Relaxed structures: MgSc2Ni

In MgSc2Ni, every Mg atom was replaced by Li, Ca, Cd or In. Each began in the structure of MgSc2Ni, and the atoms and the lattice relaxed within its symmetry.

MgSc2Ni (P4/mmm), relaxed in r2SCAN (VASP):
{"group": "P4/mmm", "cell": {"a": 3.19, "c": 7.743}, "sites": [["Mg", "1c", 0.5, 0.5, 0], ["Ni", "1d", 0.5, 0.5, 0.5], ["Sc", "2g", 0, 0, 0.3048]]}

MgSc2Ni (P4/mmm), relaxed in PBEsol (VASP):
{"group": "P4/mmm", "cell": {"a": 3.166, "c": 7.668}, "sites": [["Mg", "1c", 0.5, 0.5, 0], ["Ni", "1d", 0.5, 0.5, 0.5], ["Sc", "2g", 0, 0, 0.3051]]}

MgSc2Ni (P4/mmm), relaxed in BEEF-vdW (VASP):
{"group": "P4/mmm", "cell": {"a": 3.214, "c": 7.698}, "sites": [["Mg", "1c", 0.5, 0.5, 0], ["Ni", "1d", 0.5, 0.5, 0.5], ["Sc", "2g", 0, 0, 0.3022]]}

LiSc2Ni (P4/mmm), relaxed in PBEsol (VASP):
{"group": "P4/mmm", "cell": {"a": 3.161, "c": 7.355}, "sites": [["Li", "1c", 0.5, 0.5, 0], ["Ni", "1d", 0.5, 0.5, 0.5], ["Sc", "2g", 0, 0, 0.2975]]}

LiSc2Ni (P4/mmm), relaxed in BEEF-vdW (VASP):
{"group": "P4/mmm", "cell": {"a": 3.22, "c": 7.232}, "sites": [["Li", "1c", 0.5, 0.5, 0], ["Ni", "1d", 0.5, 0.5, 0.5], ["Sc", "2g", 0, 0, 0.2902]]}

CaSc2Ni (P4/mmm), relaxed in PBEsol (VASP):
{"group": "P4/mmm", "cell": {"a": 3.221, "c": 8.724}, "sites": [["Ca", "1c", 0.5, 0.5, 0], ["Ni", "1d", 0.5, 0.5, 0.5], ["Sc", "2g", 0, 0, 0.3315]]}

CaSc2Ni (P4/mmm), relaxed in BEEF-vdW (VASP):
{"group": "P4/mmm", "cell": {"a": 3.278, "c": 8.82}, "sites": [["Ca", "1c", 0.5, 0.5, 0], ["Ni", "1d", 0.5, 0.5, 0.5], ["Sc", "2g", 0, 0, 0.3307]]}

CdSc2Ni (P4/mmm), relaxed in PBEsol (VASP):
{"group": "P4/mmm", "cell": {"a": 3.195, "c": 7.131}, "sites": [["Cd", "1c", 0.5, 0.5, 0], ["Ni", "1d", 0.5, 0.5, 0.5], ["Sc", "2g", 0, 0, 0.2893]]}

CdSc2Ni (P4/mmm), relaxed in BEEF-vdW (VASP):
{"group": "P4/mmm", "cell": {"a": 3.241, "c": 7.344}, "sites": [["Cd", "1c", 0.5, 0.5, 0], ["Ni", "1d", 0.5, 0.5, 0.5], ["Sc", "2g", 0, 0, 0.2924]]}

InSc2Ni (P4/mmm), relaxed in r2SCAN (VASP):
{"group": "P4/mmm", "cell": {"a": 3.242, "c": 7.246}, "sites": [["In", "1c", 0.5, 0.5, 0], ["Ni", "1d", 0.5, 0.5, 0.5], ["Sc", "2g", 0, 0, 0.292]]}

InSc2Ni (P4/mmm), relaxed in PBEsol (VASP):
{"group": "P4/mmm", "cell": {"a": 3.21, "c": 7.178}, "sites": [["In", "1c", 0.5, 0.5, 0], ["Ni", "1d", 0.5, 0.5, 0.5], ["Sc", "2g", 0, 0, 0.2916]]}

InSc2Ni (P4/mmm), relaxed in BEEF-vdW (VASP):
{"group": "P4/mmm", "cell": {"a": 3.264, "c": 7.305}, "sites": [["In", "1c", 0.5, 0.5, 0], ["Ni", "1d", 0.5, 0.5, 0.5], ["Sc", "2g", 0, 0, 0.2923]]}

LiSc2Ni (P4/mmm), held on the lattice of MgSc2Ni, relaxed in r2SCAN (VASP):
{"group": "P4/mmm", "cell": {"a": 3.191, "c": 7.743}, "sites": [["Li", "1c", 0.5, 0.5, 0], ["Ni", "1d", 0.5, 0.5, 0.5], ["Sc", "2g", 0, 0, 0.3051]]}

LiSc2Ni (P4/mmm), held on the lattice of MgSc2Ni, relaxed in PBEsol (VASP):
{"group": "P4/mmm", "cell": {"a": 3.166, "c": 7.665}, "sites": [["Li", "1c", 0.5, 0.5, 0], ["Ni", "1d", 0.5, 0.5, 0.5], ["Sc", "2g", 0, 0, 0.305]]}

LiSc2Ni (P4/mmm), held on the lattice of MgSc2Ni, relaxed in BEEF-vdW (VASP):
{"group": "P4/mmm", "cell": {"a": 3.214, "c": 7.698}, "sites": [["Li", "1c", 0.5, 0.5, 0], ["Ni", "1d", 0.5, 0.5, 0.5], ["Sc", "2g", 0, 0, 0.3013]]}
